Crystal record: TiTaCN (R-3m)

TiTaCN was modelled from TiNbCN (R-3m; itself made from TiN by substitution) by replacing Nb by Ta.

The geometry is from r2SCAN (500 eV cutoff) under symmetry constraints. Values from PBEsol follow a separate relaxation.

Computing times, on virtual CPUs of a shared AMD EPYC server
Method | k-points | One run
r2SCAN | 14×14×14 | 1.8 min on 1 CPU
PBEsol | 14×14×14 | 80 s on 1 CPU
r2SCAN+SOC | 14×14×14 | 2.7 min on 2 CPUs
HSE06 | 11×11×11 | 36 s on 12 CPUs
HISS+SOC | 11×11×11 | 3 min on 16 CPUs
One run is the wall time to compute the 8-atom cell from scratch, at fixed geometry with those k-points, plus any analysis of its bands, orbitals and charges, which differs between methods.

The formation energy's elemental references include diamond-cubic C. The resistivity is only the part that phonons cause in a perfect, ordered crystal, by the Boltzmann equation with harmonic phonons and no thermal expansion. In tests, half of 74 compounds measured 1.1 to 2 times r2SCAN's value, or 1.2 to 2.1 times PBEsol's, in part from their defects. A quarter measured more, carbides often several times as much, and a few about a third less than was computed. Spin-orbit coupling is left out, and can matter with Ta: in tests with Ta, W, Re, Ir and Pt, leaving it out put the resistivity 4 to 36% low. The mean over directions is the inverse of the mean conductivity, and is near a polycrystal's value.

Property | r2SCAN | PBEsol
Formation energy (eV/atom) | −1.239 | −1.195
Volume per atom (Å³) | 10.41 | 10.22
Resistivity from phonons at 300 K (mean over directions), in μΩ cm | 26.1 | 19.9
Bulk modulus (GPa) | n/a | 303

It has no band gap in r2SCAN, and the states at the Fermi level are mainly Ti d and Ta d. It has none in HSE06 or HISS+SOC either.

At 0 K, r2SCAN finds no imaginary vibration in a supercell of 1000 atoms.

The crystal is trigonal (R-3m). Its primitive cell in extended XYZ format, in Å:
8
Lattice="3.0835 0 0 -1.5417 -2.6704 0 0 1.7803 -10.1184" pbc="T T T"
C 1.542 0.89 -5.059
C 0 0 0
N 1.542 -0.89 -2.498
N 0 0 -7.62
Ti 0 -1.78 -1.184
Ti 1.542 0.89 -8.935
Ta 0 0 -3.825
Ta 1.542 -0.89 -6.293